Ca2MgPt4Ge3 (P-4m2)

The starting structure is a calculated one from the Alexandria database (agm004507307).

How was it computed?
Our DFT code relaxed the cell in r2SCAN, with our DFT code's soft PAW datasets, plane waves to 500 eV, Gaussian smearing of 0.1 eV. That geometry also served for the hybrid HSE06 (our DFT code). A copy was also relaxed with PBEsol (our DFT code) and the machine-learned potential PET-OMat-S.

Computing times, on virtual CPUs of a shared Intel Xeon server
Method | k-points | One run
r2SCAN (our DFT code) | 7×7×3 | 1.8 min on 1 CPU
r2SCAN (VASP) | 7×7×3 | not given
PBEsol (our DFT code) | 7×7×3 | 53 s on 1 CPU
r2SCAN+SOC (our DFT code) | 7×7×3 | 2.7 min on 2 CPUs
TM (VASP) | 7×7×3 | not given
HSE06 (our DFT code) | 7×7×3 | 2.4 min on 6 CPUs
HISS (our DFT code) | 7×7×3 | 2.3 min on 6 CPUs
PET-OMat-S | n/a | under 1 s on 1 CPU
One run is the wall time to compute the 10-atom cell from scratch, at fixed geometry with those k-points, plus any analysis of its bands, orbitals and charges, which differs between methods.

HSE06 tends to make a metal's bands too wide and its moments too large, so a GGA is often nearer to measurement. The density of states is a broadened average over interpolated bands, and can be 20% or more from the value at the Fermi level itself.

Where are the atoms?
The crystal is tetragonal (P-4m2). Its primitive cell in JSON:
{"lattice_angstrom": [[0.0, -2.9762, 2.9762], [0.0, 2.9762, 2.9762], [-10.676, 0.0, 0.0]], "species": ["Mg", "Ca", "Ca", "Ge", "Ge", "Ge", "Pt", "Pt", "Pt", "Pt"], "fractional": [[0.0, 0.0, 0.0], [0.0, 0.5, 0.2555], [0.5, 0.0, 0.7445], [0.5, 0.5, 0.0], [0.0, 0.5, 0.6304], [0.5, 0.0, 0.3696], [0.5, 0.5, 0.5], [0.0, 0.0, 0.5], [0.0, 0.5, 0.8578], [0.5, 0.0, 0.1422]]}

What is known of its stability?
At 0 K, PBEsol finds almost no stiffness against one strain.

What does the calculation predict?
Property | r2SCAN | HSE06 | PBEsol | PET-OMat-S
Formation energy (eV/atom) | −0.876 | n/a | −0.818 | −0.820
Volume per atom (Å³) | 18.91 | n/a | 18.59 | 19.27
Bulk modulus (GPa) | n/a | n/a | n/a | 97
Density of states at E_F (states/eV per atom) | 0.54 | 0.46 | 0.58 | n/a
Highest phonon at Γ (cm⁻¹) | n/a | n/a | 295 | 279

It has no band gap in r2SCAN. It has none in HSE06 or HISS either.